Tetragonal MgAu2Ga from first principles

MgAu2Ga was built from MgPt2Ga (P4/mmm) by replacing Pt by Au.

How was it computed?
PBEsol: plane-wave DFT (our DFT code), gave the structure
HSE06: hybrid DFT (our DFT code), relaxed for itself
PET-OMat-S: machine-learned potential, relaxed for itself
TM: meta-GGA DFT (VASP), relaxed for itself

Computing times, on virtual CPUs of a shared Intel Xeon server
Method | k-points | One run
PBEsol (our DFT code) | 10×10×11 | 1.8 min on 1 CPU
TM (VASP) | 10×10×11 | not given
r2SCAN (our DFT code) | 10×10×11 | 52 s on 1 CPU
HSE06 (our DFT code) | 8×8×9 | 2.2 min on 4 CPUs
PET-OMat-S | n/a | under 1 s on 1 CPU
One run is the wall time to compute the 4-atom cell from scratch, at fixed geometry with those k-points, plus any analysis of its bands, orbitals and charges, which differs between methods.

The Fermi velocity is from interpolated bands, which at times puts it 10 to 20% too low. HSE06 tends to make a metal's bands too wide and its moments too large, so a GGA is often nearer to measurement. TM is Tao and Mo's meta-GGA, which comes from an expansion of the density matrix. The density of states is a broadened average over interpolated bands, and can be 20% or more from the value at the Fermi level itself.

What does the calculation predict?
Property | PBEsol | HSE06 | PET-OMat-S | TM
Formation energy (eV/atom) | −0.381 | −0.361 | −0.378 | −0.329
Volume per atom (Å³) | 16.78 | 17.20 | 17.65 | 16.63
Bulk modulus (GPa) | 105 | n/a | 84 | n/a
Density of states at E_F (states/eV per atom) | 0.28 | 0.25 | n/a | 0.28
Shear modulus (GPa) | 16 | n/a | 15 | n/a
Debye temperature from elasticity (K) | 150 | n/a | 147 | n/a
Highest phonon at Γ (cm⁻¹) | 237 | 229 | 217 | n/a
Mean Fermi velocity (10⁵ m/s) | 11.7 | 12.8 | n/a | 11.6

It has no band gap in PBEsol. It has none in HSE06 either.

What has been measured?
A sample of this composition has been made, with a cell that fits P63/mmc (Smetana et al., 2014).

What is known of its stability?
At 0 K, PBEsol finds no imaginary vibration at the zone centre, though PET-OMat-S finds a vibration that is very soft or unstable.

Where are the atoms?
data_MgAu2Ga
_symmetry_space_group_name_H-M 'P4/mmm'
_symmetry_Int_Tables_number 123
_cell_length_a 4.336
_cell_length_b 4.336
_cell_length_c 3.57
_cell_angle_alpha 90
_cell_angle_beta 90
_cell_angle_gamma 90
loop_
_atom_site_label
_atom_site_fract_x
_atom_site_fract_y
_atom_site_fract_z
Mg1 0 0 0
Ga1 0.5 0.5 0
Au1 0 0.5 0.5